Orthorhombic CsK2Mn2O4 from first principles

The starting structure is that of K3Fe2O4 (Fddd), with Fe replaced by Mn, and the K on one of its sites replaced by Cs.

VASP relaxed the atoms and the lattice in PBE+U, with PBE PAW potentials (O, K_sv, Mn_pv, Cs_sv), a 520 eV cutoff, Gaussian smearing of 0.05 eV, U = 3.9 eV on Mn d and 4×4×4 k-points along the computed cell's own vectors. r2SCAN was run once at that geometry, with no U, from the same starting spins. The spins are collinear and spin–orbit coupling is left out, so no moment has an orbital part. An atom's moment is the part within a sphere round it, so the atoms' moments needn't add up to the cell's. In a test, such moments on V to Ni lay typically 0.2 to 0.4 μB from measured ordered moments. In a test, a search of spin orders like the one below ended with antiparallel spins for three in four known antiferromagnets, and with parallel ones for seven in eight ferromagnets.

Computing times, on virtual CPUs of a shared Intel Xeon server
Method | k-points | Work | Runs | Total CPU time
PBE+U (VASP) | 4×4×4 | 1 cell of 18 atoms, relaxed | 6 | 3.4 h
r2SCAN (VASP) | 4×4×4 | 1 cell of 18 atoms, fixed geometry | 1 | 65 min
A total includes any relaxation, mostly from another method's geometry, and further runs for band edges, spin states, other properties or references, whose cells and meshes can differ.

In a metal, r2SCAN tends to overstate moments. The PBE+U formation energy is against the pure elements, each relaxed by the same method but with no U on Mn. It includes the fitted corrections of Wang et al. (2021) that the Materials Project uses: −0.687 eV for each O and −1.668 eV for each Mn. In a test on known compounds, such values lay typically 0.05 eV per atom from measured enthalpies, and over 0.18 in one case of ten. It doesn't show whether the crystal is stable against other compounds.

The crystal is orthorhombic (Fddd). Its 18-atom cell in fractional coordinates:
a, b, c = 6.054, 6.659, 9.685 Å; α, β, γ = 81.83°, 108.21°, 117.04°
O 0.875 0.75 0.25
O 0.3169 0.6338 0
O 0.0669 0.1338 0.5
O 0.4331 0.8662 0.5
O 0.6831 0.3662 0
O 0.375 0.25 0.25
O 0.875 0.25 0.75
O 0.875 0.75 0.75
K 0.3888 0 0.7776
K 0.3612 0.5 0.7224
K 0.1388 0.5 0.2776
K 0.6112 0 0.2224
Mn 0.9408 0.5 0.8815
Mn 0.1908 0 0.3815
Mn 0.8092 0 0.6185
Mn 0.5592 0.5 0.1185
Cs 0.75 0.5 0.5
Cs 0 0 0

Spin moments in μB, in the same order of atoms:
PBE+U: −0.05 −0.03 −0.03 −0.03 −0.03 −0.05 −0.05 −0.05 0.00 0.00 0.00 0.00 4.33 4.33 4.33 4.33 0.01 0.01
r2SCAN: 0.03 0.05 0.05 0.05 0.05 0.03 0.03 0.03 0.00 0.00 0.00 0.00 4.15 4.15 4.15 4.15 0.01 0.01

Net spin moment of the 18-atom cell: PBE+U gives 18.00 μB, r2SCAN gives 18.00 μB
Formation energy: PBE+U gives −1.704 eV/atom
Volume: PBE+U gives 18.35 Å³ per atom

In PBE+U the state given has parallel spins, and no gap or one of under 0.1 eV. Its spins started with sizes of 5 μB on Mn. The crystal was first relaxed from a start with parallel spins, and two other patterns of signs were then tried at that geometry. The first state is the one given. The nearest other had antiparallel spins that cancel, and lay 110 meV per atom of Mn above it. An order that wasn't tried may lie lower. The relaxation kept the symmetry of the atoms and their starting spins. Any distortions of under 0.02 Å were then averaged out.